Computed properties of Sn3Ge3Si2C4 (P1)

Sn3Ge3Si2C4 was modelled from Ge3SiC2 (Cm; itself made from Ge by substitution) by replacing 50% of the Ge by Sn in an ordered pattern.

Structure relaxed by r2SCAN in the program VASP. Relaxed separately: PBEsol (VASP) and the machine-learned potential MACE-MPA-0.

Computing times, on virtual CPUs of a shared Intel Xeon server
Method | k-points | One run
r2SCAN (VASP) | 7×7×6 | not given
r2SCAN (GPAW) | 7×7×6 | 9.1 min on 8 CPUs
PBEsol (VASP) | 7×7×6 | not given
HSE06 (VASP) | 6×6×6 | not given
MACE-MPA-0 | n/a | under 1 s on 1 CPU
One run is the wall time to compute the 12-atom cell from scratch, at fixed geometry with those k-points, plus any analysis of its bands, orbitals and charges, which differs between methods. HSE06 (VASP) takes its exact exchange from every second k-point along each axis.

The formation energy's elemental references include diamond-cubic C. The density of states is a broadened average over interpolated bands, and can be 20% or more from the value at the Fermi level itself.

The crystal is triclinic (P1). Its primitive cell in POSCAR format:
Sn3Ge3Si2C4
1.0
-3.7238 -1.7967 -4.6252
-6.0031 1.8088 0.1199
2.2747 3.6147 -4.7542
C Si Sn Ge
4 2 3 3
Direct
0.3688 0.3506 0.0363
0.8896 0.833 0.5001
0.5645 0.3999 0.1163
0.0926 0.8661 0.5771
0.6588 0.6331 0.0361
0.1633 0.1098 0.504
0.9744 0.0234 0.9678
0.795 0.5668 0.6179
0.4827 0.1874 0.6515
0.4488 0.5365 0.4616
0.3201 0.0716 0.1237
0.9913 0.6717 0.1576

Formation energy (eV/atom): r2SCAN gives 0.555, PBEsol gives 0.528, MACE-MPA-0 gives 0.484
Volume per atom (Å³): r2SCAN gives 16.98, PBEsol gives 16.79, MACE-MPA-0 gives 17.24
Bulk modulus (GPa): MACE-MPA-0 gives 70
Density of states within 0.4 eV of E_F (states/eV per atom): r2SCAN gives 0.10, PBEsol gives 0.16

It has no band gap in r2SCAN. It has none in HSE06 either.

At 0 K, MACE-MPA-0 finds no imaginary vibration at the zone centre. In r2SCAN it is unstable against its elements.